Relaxed structures: Cu2TlAlSe4

In Cu2TlAlSe4, every Tl atom was replaced by Sc or Bi. Each began in the structure of Cu2TlAlSe4, and the atoms and the lattice relaxed within its symmetry.

Cu2TlAlSe4 (I-42m), relaxed in PBEsol (VASP):
{"group": "I-42m", "cell": {"a": 5.746, "c": 11.231}, "sites": [["Al", "2a", 0, 0, 0], ["Cu", "4d", 0, 0.5, 0.25], ["Se", "8i", 0.2277, 0.2277, 0.8616], ["Tl", "2b", 0, 0, 0.5]]}

Cu2TlAlSe4 (I-42m), relaxed in N12 (VASP):
{"group": "I-42m", "cell": {"a": 5.747, "c": 11.294}, "sites": [["Al", "2b", 0, 0, 0.5], ["Cu", "4d", 0, 0.5, 0.25], ["Se", "8i", 0.226, 0.226, 0.3639], ["Tl", "2a", 0, 0, 0]]}

Cu2ScAlSe4 (I-42m), relaxed in PBEsol (VASP):
{"group": "I-42m", "cell": {"a": 5.733, "c": 10.912}, "sites": [["Al", "2b", 0, 0, 0.5], ["Cu", "4d", 0, 0.5, 0.25], ["Sc", "2a", 0, 0, 0], ["Se", "8i", 0.2368, 0.2368, 0.3678]]}

Cu2ScAlSe4 (I-42m), relaxed in N12 (VASP):
{"group": "I-42m", "cell": {"a": 5.71, "c": 11.007}, "sites": [["Al", "2b", 0, 0, 0.5], ["Cu", "4d", 0, 0.5, 0.25], ["Sc", "2a", 0, 0, 0], ["Se", "8i", 0.2365, 0.2365, 0.3705]]}

Cu2BiAlSe4 (I-42m), relaxed in r2SCAN (VASP):
{"group": "I-42m", "cell": {"a": 5.915, "c": 11.191}, "sites": [["Al", "2b", 0, 0, 0.5], ["Bi", "2a", 0, 0, 0], ["Cu", "4d", 0, 0.5, 0.25], ["Se", "8i", 0.2175, 0.2175, 0.3598]]}

Cu2BiAlSe4 (I-42m), relaxed in PBEsol (VASP):
{"group": "I-42m", "cell": {"a": 5.868, "c": 11.155}, "sites": [["Al", "2b", 0, 0, 0.5], ["Bi", "2a", 0, 0, 0], ["Cu", "4d", 0, 0.5, 0.25], ["Se", "8i", 0.2183, 0.2183, 0.3576]]}

Cu2BiAlSe4 (I-42m), relaxed in N12 (VASP):
{"group": "I-42m", "cell": {"a": 5.871, "c": 11.225}, "sites": [["Al", "2b", 0, 0, 0.5], ["Bi", "2a", 0, 0, 0], ["Cu", "4d", 0, 0.5, 0.25], ["Se", "8i", 0.2174, 0.2174, 0.3605]]}

Cu2BiAlSe4 (I-42m), held on the lattice of Cu2TlAlSe4, relaxed in r2SCAN (VASP):
{"group": "I-42m", "cell": {"a": 5.779, "c": 11.291}, "sites": [["Al", "2b", 0, 0, 0.5], ["Bi", "2a", 0, 0, 0], ["Cu", "4d", 0, 0.5, 0.25], ["Se", "8i", 0.2168, 0.2168, 0.3595]]}

Cu2BiAlSe4 (I-42m), held on the lattice of Cu2TlAlSe4, relaxed in PBEsol (VASP):
{"group": "I-42m", "cell": {"a": 5.745, "c": 11.233}, "sites": [["Al", "2b", 0, 0, 0.5], ["Bi", "2a", 0, 0, 0], ["Cu", "4d", 0, 0.5, 0.25], ["Se", "8i", 0.2175, 0.2175, 0.3575]]}

Cu2BiAlSe4 (I-42m), held on the lattice of Cu2TlAlSe4, relaxed in N12 (VASP):
{"group": "I-42m", "cell": {"a": 5.747, "c": 11.294}, "sites": [["Al", "2b", 0, 0, 0.5], ["Bi", "2a", 0, 0, 0], ["Cu", "4d", 0, 0.5, 0.25], ["Se", "8i", 0.2168, 0.2168, 0.3601]]}
